Monoclinic VW3Se6Te2 from first principles

VW3Se6Te2 was built from NbW3Se6Te2 (Pm; itself made from WSe2 by substitution) by replacing Nb by V.

Method
The geometry is from PBE+D3(BJ) (VASP, 500 eV cutoff) under symmetry constraints.

Computing times, on virtual CPUs of a shared server
Method | k-points | One run
PBE+D3(BJ) (VASP) | 5×9×2 | 2.8 min on 4 CPUs
One run is the wall time to compute the 12-atom cell from scratch, at fixed geometry with those k-points, plus any analysis of its bands, orbitals and charges, which differs between methods.

The density of states is a broadened average over interpolated bands, and can be 20% or more from the value at the Fermi level itself. The orbitals' densities at the program's own Fermi level add up to more than the PBE+D3(BJ) density of states. Two such values in three are over 10% too low, and some by half.

Properties
Method | Formation energy (eV/atom) | Volume per atom (Å³) | Density of states within 0.4 eV of E_F (states/eV per atom)
PBE+D3(BJ) | −0.451 | 20.80 | 0.29

It has no band gap in PBE+D3(BJ), and the states at the Fermi level are mainly V d and W d.

Structure
Monoclinic, Pm (No. 6), with a = 5.780 Å, b = 3.339 Å, c = 12.937 Å, β = 91.1°
Se 1a (0.318, 0, 0.1305), 1b (0.164, 1/2, 0.6184), 1a (0.327, 0, 0.3893), 1a (0.680, 0, 0.6144), 1b (0.829, 1/2, 0.3861), 1a (0.688, 0, 0.8666)
V 1b (0.832, 1/2, 0.7406)
Te 1b (0.178, 1/2, 0.8829), 1b (0.816, 1/2, 0.1125)
W 1b (0.160, 1/2, 0.2594), 1a (0.355, 0, 0.7394), 1a (0.653, 0, 0.2600)